Relaxed structures: Ga5AlN6

Biaxial strain was applied to Ga5AlN6 in the (0001) plane. Positive strain is tensile. The atoms and the rest of the lattice relaxed, so that the only stress is the imposed one.

Ga5AlN6 (P31m), +1.5% biaxial strain in the (0001) plane, relaxed in PBEsol (VASP):
{"group": "P31m", "cell": {"a": 5.571, "c": 5.118}, "sites": [["Al", "1a", 0, 0, 0.4968], ["Ga", "2b", "1/3", "2/3", 0.4968], ["Ga", "3c", 0, 0.3315, 0.9975], ["N", "1a", 0, 0, 0.8683], ["N", "2b", "1/3", "2/3", 0.8791], ["N", "3c", 0, 0.3259, 0.3802]]}

Ga5AlN6 (P31m), +3% biaxial strain in the (0001) plane, relaxed in PBEsol (VASP):
{"group": "P31m", "cell": {"a": 5.653, "c": 5.081}, "sites": [["Al", "1a", 0, 0, 0.4953], ["Ga", "2b", "1/3", "2/3", 0.4951], ["Ga", "3c", 0, 0.3316, 0.9957], ["N", "1a", 0, 0, 0.8702], ["N", "2b", "1/3", "2/3", 0.8808], ["N", "3c", 0, 0.3258, 0.3819]]}

Ga5AlN6 (P31m), +4.5% biaxial strain in the (0001) plane, relaxed in PBEsol (VASP):
{"group": "P31m", "cell": {"a": 5.735, "c": 5.043}, "sites": [["Al", "1a", 0, 0, 0.4938], ["Ga", "2b", "1/3", "2/3", 0.4935], ["Ga", "3c", 0, 0.3316, 0.994], ["N", "1a", 0, 0, 0.872], ["N", "2b", "1/3", "2/3", 0.8824], ["N", "3c", 0, 0.3257, 0.3835]]}

Ga5AlN6 (P31m), +4.5% biaxial strain in the (0001) plane, other dimensions held, relaxed in PBEsol (VASP):
{"group": "P31m", "cell": {"a": 5.735, "c": 5.156}, "sites": [["Al", "1a", 0, 0, 0.4959], ["Ga", "2b", "1/3", "2/3", 0.4957], ["Ga", "3c", 0, 0.3316, 0.9962], ["N", "1a", 0, 0, 0.8697], ["N", "2b", "1/3", "2/3", 0.8802], ["N", "3c", 0, 0.3256, 0.3813]]}
